Relaxed structures: WSeTe

One point defect at a time was put into a sheet of strained WSeTe: Se-on-Te antisite; W-on-Te antisite. The perfect cell has 36 atoms. Its lattice was held, and the atoms relaxed.

A sheet of WSeTe, under +1.2% of biaxial strain in its plane, relaxed in PBEsol (VASP):
36
Lattice="0 11.8591 0 -10.2702 -5.9295 0 0 0 16.5136" pbc="T T F"
Te -6.847 -3.953 6.527
Te -8.559 -0.988 6.527
Te -5.135 -0.988 6.527
Te -1.712 -0.988 6.527
Te -6.847 1.977 6.527
Te -3.423 1.977 6.527
Te 0 1.977 6.527
Te -8.559 4.941 6.527
Te -5.135 4.941 6.527
Te -1.712 4.941 6.527
Te -3.423 7.906 6.527
Te 0 7.906 6.527
W -8.559 -4.941 8.38
W -6.847 -1.977 8.38
W -3.423 -1.977 8.38
W -8.559 0.988 8.38
W -5.135 0.988 8.38
W -1.712 0.988 8.38
W -6.847 3.953 8.38
W -3.423 3.953 8.38
W 0 3.953 8.38
W -5.135 6.918 8.38
W -1.712 6.918 8.38
W 0 9.883 8.38
Se -6.847 -3.953 9.987
Se -8.559 -0.988 9.987
Se -5.135 -0.988 9.987
Se -1.712 -0.988 9.987
Se -6.847 1.977 9.987
Se -3.423 1.977 9.987
Se 0 1.977 9.987
Se -8.559 4.941 9.987
Se -5.135 4.941 9.987
Se -1.712 4.941 9.987
Se -3.423 7.906 9.987
Se 0 7.906 9.987

A neutral Se-on-Te antisite in a sheet of WSeTe, under +1.2% of biaxial strain in its plane, 36-atom cell, relaxed in PBEsol (VASP):
36
Lattice="0 11.8591 0 -10.2702 -5.9295 0 0 0 16.5136" pbc="T T F"
Te -6.877 -3.955 6.526
Te -8.575 -1.013 6.526
Te -5.139 -0.99 6.513
Te -1.698 -0.961 6.526
Te -6.847 1.977 6.512
Te -3.393 1.975 6.526
Te -5.132 4.939 6.513
Te -1.695 4.916 6.526
Te -8.572 4.968 6.526
Te -3.423 7.906 6.512
Te 0 7.91 6.513
Se 0 1.977 6.76
W -8.594 -4.921 8.391
W -6.847 -1.976 8.375
W -3.421 -1.972 8.364
W -8.561 0.984 8.364
W -5.13 0.988 8.364
W -1.676 1.009 8.391
W 0 3.912 8.391
W -6.85 3.958 8.364
W -3.424 3.953 8.375
W -5.14 6.918 8.364
W -1.709 6.913 8.364
W 0 9.882 8.375
Se -6.847 -3.954 9.978
Se -8.56 -0.988 9.978
Se -5.13 -0.985 9.973
Se -1.712 -0.987 9.978
Se -6.847 1.977 9.966
Se -3.423 1.976 9.978
Se 0 1.977 10.048
Se -8.558 4.942 9.978
Se -5.14 4.944 9.973
Se -1.711 4.941 9.978
Se -3.423 7.906 9.966
Se 0 7.9 9.973

A neutral W-on-Te antisite in a sheet of WSeTe, under +1.2% of biaxial strain in its plane, 36-atom cell, spin-polarized, relaxed in PBEsol (VASP):
36
Lattice="0 11.8591 0 -10.2702 -5.9295 0 0 0 16.5136" pbc="T T F"
Te -6.917 -3.938 6.519
Te -8.581 -1.056 6.519
Te -5.118 -0.978 6.493
Te -1.664 -0.935 6.519
Te -6.847 1.977 6.488
Te -3.354 1.991 6.519
Te -1.69 4.873 6.519
Te -8.606 4.994 6.519
Te -5.153 4.951 6.493
Te -3.423 7.906 6.488
Te 0 7.886 6.493
W 0 1.977 6.809
W -8.553 0.97 8.347
W -5.122 1.002 8.347
W -6.865 3.957 8.347
W -5.148 6.932 8.347
W -1.717 6.9 8.347
W -3.405 9.887 8.347
W -8.607 -4.913 8.435
W -6.815 -1.958 8.369
W -1.663 1.016 8.435
W 0 3.897 8.435
W -3.455 3.972 8.369
W 0 9.846 8.369
Se -6.847 1.977 9.943
Se -3.423 7.906 9.943
Se -6.816 -3.918 9.992
Se -8.513 -0.979 9.992
Se -5.097 -0.966 9.954
Se -3.455 2.011 9.992
Se -8.573 4.897 9.992
Se -5.173 4.963 9.954
Se -1.757 4.951 9.992
Se 0 7.862 9.954
Se -1.697 10.826 9.992
Se 0 1.977 10.155
